Computed properties of KHI2 (P63/mmc)

This crystal was modelled from KHBr2 (P63/mmc) by replacing Br by I.

r2SCAN: meta-GGA DFT (our DFT code), gave the structure
PBEsol: plane-wave DFT (our DFT code), relaxed for itself
PET-OMat-S+D3(BJ): machine-learned potential, relaxed for itself
r2SCAN+D3(BJ): meta-GGA DFT (our DFT code), relaxed for itself

Computing times, on virtual CPUs of a shared AMD EPYC server
Method | k-points | One run
r2SCAN (our DFT code) | 5×5×2 | 35 s on 1 CPU
PBEsol (our DFT code) | 5×5×2 | 23 s on 1 CPU
r2SCAN+D3(BJ) (our DFT code) | 5×5×2 | 12 s on 1 CPU
rMGGAC (VASP) | 5×5×2 | not given
HSEsol (VASP) | 3×3×1 | not given
HSE06 (VASP) | 3×3×1 | not given
HSE06+BSE (VASP) | 5×5×2 | not given
PET-OMat-S+D3(BJ) | n/a | under 1 s on 1 CPU
One run is the wall time to compute the 8-atom cell from scratch, at fixed geometry with those k-points, plus any analysis of its bands, orbitals and charges, which differs between methods. The time of a method with +BSE in its name includes its semilocal bands and screening, but not the run whose gap it borrows.

Spin-orbit coupling is left out of the properties listed below, though the crystal holds I. The formation energy's elemental references include the I2 molecule.

The crystal is hexagonal (P63/mmc). Its primitive cell in POSCAR format:
KHI2
1.0
5.4512 0 0
-2.7256 4.7209 0
0 0 14.294
H K I
2 2 4
Direct
0.3333 0.6667 0.25
0.6667 0.3333 0.75
0 0 0
0 0 0.5
0.3333 0.6667 0.1166
0.6667 0.3333 0.8834
0.6667 0.3333 0.6166
0.3333 0.6667 0.3834

K has 6 I at 3.56 Å.

At 0 K, r2SCAN finds no imaginary vibration at the zone centre, though r2SCAN+D3(BJ) finds a vibration that is very soft or unstable.

Property | r2SCAN | PBEsol | PET-OMat-S+D3(BJ) | r2SCAN+D3(BJ)
Band gap (eV) | 4.39 | 3.86 | n/a | 4.36
Formation energy (eV/atom) | −0.935 | −0.880 | −0.936 | −0.987
Volume per atom (Å³) | 45.98 | 45.00 | 44.49 | 44.26
Mean static permittivity | 10.1 | 7.7 | n/a | 8.8
Bulk modulus (GPa) | n/a | 8 | n/a | n/a
Harmonic-mean electron mass (m_e) | 0.574 | 0.454 | n/a | 0.602

In r2SCAN the gap is nearly direct; the valence edge is mainly I p. rMGGAC in the program VASP disagrees on the harmonic-mean electron mass, giving 1.339 m_e. Excitons were added by the Bethe-Salpeter equation (HSE06+BSE, in VASP), on PBEsol bands moved rigidly to the gap of HSE06. In tests, such excitons' binding energies lay up to 35% above those of published calculations. The ions are held still. In a polar crystal their screening weakens the real binding, at times severalfold if it is well under 1 eV. The equation's k-mesh and limited bands can put its refractive index 5% off, or 10% near the absorption edge. HSE06's gap is often 1 to 3 eV too narrow in a wide-gap crystal, and about 1 eV in a thin film, which puts the excitons too low by as much, and an index up to 15% too high. In HSE06+BSE, the lowest direct exciton's binding energy is 1.31 eV, the lowest bright exciton's energy is 3.59 eV and the mean refractive index at 589 nm is 2.04. The binding energy counts from the smallest direct gap, and that exciton is dark or weak.